Relaxed structures: CaCoF5

In CaCoF5, every Co atom was replaced by Al, Ni or Ga. Each began in the structure of CaCoF5, and the atoms and the lattice relaxed within its symmetry.

CaAlF5 (Immm), unstable to distortion according to a learned potential, relaxed in PBEsol (VASP):
{"group": "Immm", "cell": {"a": 3.689, "b": 6.414, "c": 7.917}, "sites": [["Al", "2c", 0, 0, 0.5], ["Ca", "2a", 0, 0, 0], ["F", "2d", 0, 0.5, 0], ["F", "4h", 0, 0.2853, 0.5], ["F", "4i", 0, 0, 0.2761]]}

CaNiF5 (started in Immm), spin-polarized, relaxed in PBEsol (VASP) (doubtful: it relaxed to a cell whose proportions differ from the given one's by over 8%):
{"group": "C2/m", "cell": {"a": 7.285, "b": 7.948, "c": 7.285, "beta": 115.04}, "sites": [["Ca", "2a", 0, 0, 0], ["Ca", "2d", 0, 0.5, 0.5], ["F", "4g", 0, 0.2751, 0], ["F", "4h", 0, 0.2246, 0.5], ["F", "4i", 0.1487, 0.5, 0.851], ["F", "4i", 0.1488, 0, 0.3515], ["F", "4i", 0.2499, 0.5, 0.2496], ["Ni", "2b", 0, 0.5, 0], ["Ni", "2c", 0, 0, 0.5]]}

CaGaF5 (started in C2/m), relaxed in PBEsol (VASP) (doubtful: it relaxed to a cell whose proportions differ from the given one's by over 8%):
{"group": "Immm", "cell": {"a": 3.837, "b": 6.482, "c": 8.076}, "sites": [["Ca", "2a", 0, 0, 0], ["F", "2d", 0, 0.5, 0], ["F", "4h", 0, 0.2955, 0.5], ["F", "4i", 0, 0, 0.2704], ["Ga", "2c", 0, 0, 0.5]]}

CaAlF5 (Immm), held on the lattice of CaCoF5, relaxed in r2SCAN (VASP):
{"group": "Immm", "cell": {"a": 3.85, "b": 6.503, "c": 8.123}, "sites": [["Al", "2c", 0, 0, 0.5], ["Ca", "2a", 0, 0, 0], ["F", "2d", 0, 0.5, 0], ["F", "4h", 0, 0.2823, 0.5], ["F", "4i", 0, 0, 0.2804]]}

CaAlF5 (Immm), held on the lattice of CaCoF5, relaxed in PBEsol (VASP):
{"group": "Immm", "cell": {"a": 3.844, "b": 6.503, "c": 8.113}, "sites": [["Al", "2c", 0, 0, 0.5], ["Ca", "2a", 0, 0, 0], ["F", "2d", 0, 0.5, 0], ["F", "4h", 0, 0.2839, 0.5], ["F", "4i", 0, 0, 0.2791]]}
